Relaxed structures: B2CS

Biaxial strain was applied to B2CS in the (11-20) plane. Positive strain is tensile. Indices refer to the conventional cell of the ordered crystal (R3m). The atoms and the rest of the lattice relaxed, so that the only stress is the imposed one.

B2CS (R3m), -2.4% biaxial strain in the (11-20) plane, relaxed in PBEsol (VASP):
{"group": "Cm", "cell": {"a": 4.887, "b": 2.912, "c": 5.086, "beta": 108.68}, "sites": [["B", "2a", 0.0186, 0, 0.0544], ["B", "2a", 0.483, 0, 0.4467], ["C", "2a", 0.1263, 0, 0.3781], ["S", "2a", 0.1221, 0.5, 0.8709]]}

B2CS (R3m), -1.2% biaxial strain in the (11-20) plane, relaxed in PBEsol (VASP):
{"group": "Cm", "cell": {"a": 4.947, "b": 2.901, "c": 5.149, "beta": 108.68}, "sites": [["B", "2a", 0.0189, 0, 0.0559], ["B", "2a", 0.4815, 0, 0.4436], ["C", "2a", 0.1259, 0, 0.3773], ["S", "2a", 0.1237, 0.5, 0.8732]]}

B2CS (R3m), +1.2% biaxial strain in the (11-20) plane, relaxed in PBEsol (VASP):
{"group": "Cm", "cell": {"a": 5.067, "b": 2.881, "c": 5.274, "beta": 108.68}, "sites": [["B", "2a", 0.0196, 0, 0.0591], ["B", "2a", 0.4785, 0, 0.4359], ["C", "2a", 0.1249, 0, 0.3756], ["S", "2a", 0.1271, 0.5, 0.8794]]}

B2CS (R3m), +2.4% biaxial strain in the (11-20) plane, relaxed in PBEsol (VASP):
{"group": "Cm", "cell": {"a": 5.127, "b": 2.872, "c": 5.336, "beta": 108.68}, "sites": [["B", "2a", 0.0229, 0.5, 0.5685], ["B", "2a", 0.48, 0.5, 0.9392], ["C", "2a", 0.3758, 0.5, 0.6253], ["S", "2a", 0.3712, 0, 0.117]]}

B2CS (R3m), +2.4% biaxial strain in the (11-20) plane, other dimensions held, relaxed in PBEsol (VASP):
{"group": "Cm", "cell": {"a": 5.127, "b": 2.891, "c": 5.336, "beta": 108.68}, "sites": [["B", "2a", 0.0228, 0.5, 0.5683], ["B", "2a", 0.48, 0.5, 0.9394], ["C", "2a", 0.3758, 0.5, 0.6254], ["S", "2a", 0.3715, 0, 0.117]]}
